Relaxed structures: CoSi

In CoSi, every Si atom was replaced by Al or Ge. Each began in the structure of CoSi, and the atoms and the lattice relaxed within its symmetry.

CoGe (P213), spin-polarized, relaxed in r2SCAN (VASP):
{"group": "P2_13", "cell": {"a": 4.635}, "sites": [["Co", "4a", 0.1355, 0.1355, 0.1355], ["Ge", "4a", 0.16, 0.34, 0.66]]}

CoGe (P213), held on the lattice of CoSi, relaxed in r2SCAN (VASP):
{"group": "P2_13", "cell": {"a": 4.384}, "sites": [["Co", "4a", 0.1445, 0.1445, 0.1445], ["Ge", "4a", 0.1578, 0.3422, 0.6578]]}
